Crystal record: Pt2Pd2Se6TeS (P1)

Pt2Pd2Se6TeS was modelled from PtPdSe3S (P21; itself made from PdSe2 by substitution) by replacing 50% of the S by Te in an ordered pattern.

Method
VASP relaxed the cell in rev-vdW-DF2, with PBE PAW potentials (S, Se, Pd, Te, Pt), a 450 eV cutoff, Gaussian smearing of 0.1 eV. That geometry also served for the hybrid HSEsol (VASP) and r2SCAN (VASP).

Computing times, on virtual CPUs of a shared server
Method | k-points | One run
rev-vdW-DF2 (VASP) | 6×6×4 | 2.6 min on 8 CPUs
r2SCAN (VASP) | 6×6×4 | 5.3 min on 6 CPUs
HSEsol (VASP) | 3×3×2 | 5.6 min on 16 CPUs
One run is the wall time to compute the 12-atom cell from scratch, at fixed geometry with those k-points, plus any analysis of its bands, orbitals and charges, which differs between methods.

The HSEsol k-mesh misses a band edge, which was reached by a step of 0.15 eV along the rev-vdW-DF2 bands. Spin-orbit coupling is left out of the properties listed below, though the crystal holds Pt and Te. The formation energy's elemental references include the S8 molecule.

Structure
The crystal is triclinic (P1). Its primitive cell in extended XYZ format, in Å:
12
Lattice="-0.0362 5.9208 -0.0224 5.7799 -0.0363 -0.0777 0.1111 -0.1503 -7.9219" pbc="T T T"
Te 5.084 3.737 -0.962
S 2.261 2.064 -7.28
Se 3.466 0.748 -0.651
Se 0.696 5.015 -7.006
Se 2.338 3.624 -3.326
Se 5.222 2.056 -4.844
Se 0.752 0.701 -3.261
Se 3.603 5.04 -4.822
Pd 2.982 1.374 -4.075
Pd 0.08 4.358 -4.024
Pt 2.883 4.249 -7.885
Pt 5.873 1.291 -7.917

Properties
Property | Method and value
Band gap (eV) | rev-vdW-DF2 gives 0.16, HSEsol gives 0.85, r2SCAN gives 0.33
Formation energy (eV/atom) | rev-vdW-DF2 gives −0.244
Volume per atom (Å³) | rev-vdW-DF2 gives 22.59
Harmonic-mean electron mass (m_e) | r2SCAN gives 0.421

Stability
Its rev-vdW-DF2 energy of mixing from PtPdSe3S and PtPdSe3Te in the P21 structure is +5 meV/atom.